Relaxed structures: Hf3Mn2Ir

The amount of Mo in Hf3Mn2Ir was varied, by putting it in place of one Hf atom (next to 6 Hf and 8 Mn) in cells of 24 and 12 atoms. In each cell the atoms and the lattice relaxed.

Hf3Mn2Ir (P4/mmm), spin-polarized, relaxed in r2SCAN+rVV10:
{"group": "P4/mmm", "cell": {"a": 3.17, "c": 9.549}, "sites": [["Hf", "1a", 0, 0, 0], ["Hf", "2g", 0, 0, 0.3228], ["Ir", "1d", 0.5, 0.5, 0.5], ["Mn", "2h", 0.5, 0.5, 0.167]]}

Mo substituting for Hf (next to 6 Hf and 8 Mn) in Hf3Mn2Ir (P4/mmm), 8.33% Mo, spin-polarized, relaxed in r2SCAN:
{"group": "I4/mmm", "cell": {"a": 6.321, "c": 19.048}, "sites": [["Hf", "2b", 0, 0, 0.5], ["Hf", "4c", 0, 0.5, 0], ["Hf", "4e", 0, 0, 0.1596], ["Hf", "4e", 0, 0, 0.3395], ["Hf", "8g", 0, 0.5, 0.1604], ["Ir", "8f", 0.25, 0.25, 0.25], ["Mn", "16m", 0.2441, 0.2441, 0.0811], ["Mo", "2a", 0, 0, 0]]}

Mo substituting for Hf (next to 6 Hf and 8 Mn) in Hf3Mn2Ir (P4/mmm), 8.33% Mo, spin-polarized, relaxed in PBEsol:
{"group": "I4/mmm", "cell": {"a": 6.275, "c": 18.918}, "sites": [["Hf", "2b", 0, 0, 0.5], ["Hf", "4c", 0, 0.5, 0], ["Hf", "4e", 0, 0, 0.1595], ["Hf", "4e", 0, 0, 0.3394], ["Hf", "8g", 0, 0.5, 0.1606], ["Ir", "8f", 0.25, 0.25, 0.25], ["Mn", "16m", 0.2445, 0.2445, 0.0809], ["Mo", "2a", 0, 0, 0]]}

Mo substituting for Hf (next to 6 Hf and 8 Mn) in Hf3Mn2Ir (P4/mmm), 8.33% Mo, spin-polarized, relaxed in r2SCAN+rVV10:
{"group": "I4/mmm", "cell": {"a": 6.3, "c": 18.987}, "sites": [["Hf", "2b", 0, 0, 0.5], ["Hf", "4c", 0, 0.5, 0], ["Hf", "4e", 0, 0, 0.1596], ["Hf", "4e", 0, 0, 0.3395], ["Hf", "8g", 0, 0.5, 0.1604], ["Ir", "8f", 0.25, 0.25, 0.25], ["Mn", "16m", 0.2442, 0.2442, 0.0811], ["Mo", "2a", 0, 0, 0]]}

Mo substituting for Hf (next to 6 Hf and 8 Mn) in Hf3Mn2Ir (P4/mmm), 16.7% Mo, spin-polarized, relaxed in r2SCAN:
{"group": "I4/mmm", "cell": {"a": 4.448, "c": 18.964}, "sites": [["Hf", "2b", 0, 0, 0.5], ["Hf", "4e", 0, 0, 0.159], ["Hf", "4e", 0, 0, 0.3391], ["Ir", "4d", 0, 0.5, 0.25], ["Mn", "8g", 0, 0.5, 0.0793], ["Mo", "2a", 0, 0, 0]]}

Mo substituting for Hf (next to 6 Hf and 8 Mn) in Hf3Mn2Ir (P4/mmm), 16.7% Mo, spin-polarized, relaxed in PBEsol:
{"group": "I4/mmm", "cell": {"a": 4.414, "c": 18.852}, "sites": [["Hf", "2b", 0, 0, 0.5], ["Hf", "4e", 0, 0, 0.159], ["Hf", "4e", 0, 0, 0.3393], ["Ir", "4d", 0, 0.5, 0.25], ["Mn", "8g", 0, 0.5, 0.0791], ["Mo", "2a", 0, 0, 0]]}

Mo substituting for Hf (next to 6 Hf and 8 Mn) in Hf3Mn2Ir (P4/mmm), 16.7% Mo, spin-polarized, relaxed in r2SCAN+rVV10:
{"group": "I4/mmm", "cell": {"a": 4.434, "c": 18.908}, "sites": [["Hf", "2b", 0, 0, 0.5], ["Hf", "4e", 0, 0, 0.159], ["Hf", "4e", 0, 0, 0.3392], ["Ir", "4d", 0, 0.5, 0.25], ["Mn", "8g", 0, 0.5, 0.0793], ["Mo", "2a", 0, 0, 0]]}
